Crystal record: Mg2ZnCdW4O16 (C2)

Mg2ZnCdW4O16 was derived from MgZnW2O8 (P2; itself made from ZnWO4 by substitution) by replacing 50% of the Zn by Cd in an ordered pattern.

The geometry is from PBEsol (VASP, 520 eV cutoff) under symmetry constraints. Single-point runs followed with the hybrid HSE06@PBE (GPAW).

Computing times, on virtual CPUs of a shared server
Method | k-points | One run
PBEsol (VASP) | 4×4×4 | not given
HSE06@PBE (GPAW) | 2×2×2 | 5.9 min on 6 CPUs
One run is the wall time to compute the 24-atom cell from scratch, at fixed geometry with those k-points, plus any analysis of its bands, orbitals and charges, which differs between methods.

The HSE06@PBE k-mesh misses a band edge, which was reached by a step of 0.10 eV along the PBEsol bands. Spin-orbit coupling is left out of the properties listed below, though the crystal holds W.

data_Mg2ZnCdW4O16
_symmetry_space_group_name_H-M 'C2'
_symmetry_Int_Tables_number 5
_cell_length_a 9.516
_cell_length_b 11.515
_cell_length_c 6.834
_cell_angle_alpha 90
_cell_angle_beta 133.24
_cell_angle_gamma 90
loop_
_atom_site_label
_atom_site_fract_x
_atom_site_fract_y
_atom_site_fract_z
O1 0.4856 0.4435 0.1877
O2 0.0136 0.4509 0.8108
O3 0.2576 0.0456 0.3045
O4 0.2356 0.0562 0.6793
O5 0.292 0.3185 0.3291
O6 0.1926 0.3114 0.6396
O7 0.4335 0.1931 0.1225
O8 0.0522 0.1851 0.8496
Mg1 0.2567 0.8366 0.015
Cd1 0 0.6628 0.5
Zn1 0 0.1584 0.5
W1 0.2514 0.4103 0.4994
W2 0 0.5895 0
W3 0 0.0873 0

At 0 K, the machine-learned potential MACE-MPA-0 finds no imaginary vibration in a supercell of 48 atoms. Its PBEsol energy of mixing from MgZnW2O8 and MgCdW2O8 in the P2 structure is +4 meV/atom.

Property | Method and value
Band gap (eV) | PBEsol gives 3.10, HSE06@PBE gives 4.91
Formation energy (eV/atom) | PBEsol gives −2.227
Volume per atom (Å³) | PBEsol gives 11.37

In PBEsol the valence edge is mainly O p; the conduction edge is mainly W d.